Orthorhombic NbHfSi2 from first principles

NbHfSi2 was built from ZrTiSi2 (Pmm2; itself made from TiSi by substitution) by replacing Ti by Hf, then replacing Zr by Nb.

Method
The geometry is from PBEsol (GPAW, 550 eV cutoff) under symmetry constraints. Values from the machine-learned potential PET-OMAD-S follow a separate relaxation.

Computing times, on virtual CPUs of a shared server
Method | k-points | One run
PBEsol (GPAW) | 9×5×7 | 3.9 min on 2 CPUs
PET-OMAD-S | n/a | under 1 s on 1 CPU
One run is the wall time to compute the 8-atom cell from scratch, at fixed geometry with those k-points, plus any analysis of its bands, orbitals and charges, which differs between methods.

A machine-learned potential finds that this structure, once disturbed, distorts and gains at least 275 meV per atom. The density of states is a broadened average over interpolated bands, and can be 20% or more from the value at the Fermi level itself.

Structure
The crystal is orthorhombic (Pmmn). Its primitive cell in fractional coordinates:
a, b, c = 3.666, 7.535, 4.74 Å; α, β, γ = 90°, 90°, 90°
Si 0 0.7463 0.5157
Si 0 0.2537 0.5157
Si 0.5 0.2463 0.0858
Si 0.5 0.7537 0.0858
Hf 0 0.5 0.0124
Hf 0.5 0 0.5891
Nb 0.5 0.5 0.5199
Nb 0 0 0.0816

Properties
Property | PBEsol | PET-OMAD-S
Formation energy (eV/atom) | −0.489 | −0.505
Volume per atom (Å³) | 16.37 | 16.39
Density of states at E_F (states/eV per atom) | 0.42 | n/a

It has no band gap in PBEsol, and the states at the Fermi level are mainly Nb d and Hf d.

Stability
At 0 K, PET-OMAD-S finds it unstable, with imaginary vibration at the zone centre (down to 26i cm⁻¹).